Relaxed structures: Ge7Si3

In Ge7Si3, one Si atom in 12 (site 2 of 3) was replaced by Al or P. All runs used one cell of 40 atoms, in which the atoms and the lattice relaxed.

Al substituting for Si (site 2 of 3) in Ge7Si3 (R3m), 1 in 12, relaxed in PBE (GPAW):
{"group": "R3m", "cell": {"a": 8.029, "c": 49.296}, "sites": [["Al", "3a", 0, 0, 0.7497], ["Ge", "3a", 0, 0, 0.0992], ["Ge", "3a", 0, 0, 0.3021], ["Ge", "3a", 0, 0, 0.4996], ["Ge", "3a", 0, 0, 0.5499], ["Ge", "3a", 0, 0, 0.6995], ["Ge", "3a", 0, 0, 0.8994], ["Ge", "3a", 0, 0, 0.9496], ["Ge", "9b", 0.0005, 0.5003, 0.9508], ["Ge", "9b", 0.0006, 0.5003, 0.7008], ["Ge", "9b", 0.0012, 0.5006, 0.9004], ["Ge", "9b", 0.0024, 0.5012, 0.0999], ["Ge", "9b", "1/6", 0.3333, 0.8315], ["Ge", "9b", 0.1671, 0.3342, 0.8822], ["Ge", "9b", 0.168, 0.3361, 0.6348], ["Si", "3a", 0, 0, 0.1487], ["Si", "3a", 0, 0, 0.3514], ["Si", "9b", 0.0002, 0.5001, 0.3506], ["Si", "9b", 0.0034, 0.5017, 0.149], ["Si", "9b", 0.1683, 0.3366, 0.0837]]}

P substituting for Si (site 2 of 3) in Ge7Si3 (R3m), 1 in 12, relaxed in PBE (GPAW):
{"group": "R3m", "cell": {"a": 8.045, "c": 49.009}, "sites": [["Ge", "3a", 0, 0, 0.0487], ["Ge", "3a", 0, 0, 0.0996], ["Ge", "3a", 0, 0, 0.2994], ["Ge", "3a", 0, 0, 0.4509], ["Ge", "3a", 0, 0, 0.5023], ["Ge", "3a", 0, 0, 0.6988], ["Ge", "3a", 0, 0, 0.9004], ["Ge", "9b", 0.0002, 0.5001, 0.5014], ["Ge", "9b", 0.0002, 0.5001, 0.0493], ["Ge", "9b", 0.0005, 0.5003, 0.1001], ["Ge", "9b", 0.0007, 0.5004, 0.2998], ["Ge", "9b", 0.1669, 0.3337, 0.7837], ["Ge", "9b", 0.1675, 0.335, 0.0318], ["Ge", "9b", 0.1689, 0.3378, 0.2339], ["P", "3a", 0, 0, 0.2498], ["Si", "3a", 0, 0, 0.6493], ["Si", "3a", 0, 0, 0.8508], ["Si", "9b", 0.0007, 0.5004, 0.6488], ["Si", "9b", 0.0019, 0.5009, 0.8509], ["Si", "9b", 0.1677, 0.3354, 0.5836]]}
